Orthorhombic Sn6SiGe3 from first principles

Sn6SiGe3 was derived from Sn3Si2 (Imma; itself made from Sn by substitution) by replacing 75% of the Si by Ge in an ordered pattern.

The DFT code relaxed the cell in r2SCAN, with the DFT code's soft PAW datasets, plane waves to 500 eV, Gaussian smearing of 0.1 eV. A copy was also relaxed with PBEsol and the machine-learned potential PET-OMAD-S.

Computing times, on virtual CPUs of a shared AMD EPYC server
Method | k-points | One run
r2SCAN | 7×7×7 | 3.5 min on 1 CPU
PBEsol | 7×7×7 | 2.2 min on 1 CPU
r2SCAN (second run) | 7×7×7 | 1.8 min on 1 CPU
HSE06 | 7×7×7 | 2.9 min on 16 CPUs
PET-OMAD-S | n/a | 1.2 s on 1 CPU
One run is the wall time to compute the 10-atom cell from scratch, at fixed geometry with those k-points, plus any analysis of its bands, orbitals and charges, which differs between methods.

The hardness isn't simulated, but is estimated as 0.151 times the shear modulus, by Teter's empirical rule. In tests on known covalent crystals, that was typically within 20% of the measured hardness, and at times 50% off. It leaves out the hardening of real samples by alloying, dopants and other defects.

Property | r2SCAN | PBEsol | PET-OMAD-S
Formation energy (eV/atom) | 0.095 | 0.083 | 0.073
Volume per atom (Å³) | 29.74 | 29.46 | 29.32
Bulk modulus (GPa) | 52 | 50 | 49
Vickers hardness estimate (GPa) | 4.7 | 3.9 | 3.2

It has no band gap in r2SCAN. It has none in HSE06 either.

At 0 K, PBEsol finds no imaginary vibration at the zone centre. In r2SCAN it is unstable against its elements.

The crystal is orthorhombic (Imm2). Its primitive cell in extended XYZ format, in Å:
10
Lattice="0 -4.3582 0 -4.3826 0 0 2.1913 -2.1791 -15.5684" pbc="T T T"
Ge 0 -1.09 -3.684
Ge 0 -3.269 -2.346
Ge -2.191 -5.448 -11.922
Si -2.191 -3.269 -13.199
Sn -2.191 -3.269 -6.944
Sn -2.191 -1.09 -5.2
Sn -2.191 -3.269 -0.833
Sn 0 -3.269 -14.654
Sn 0 -5.448 -10.401
Sn 0 -3.269 -8.659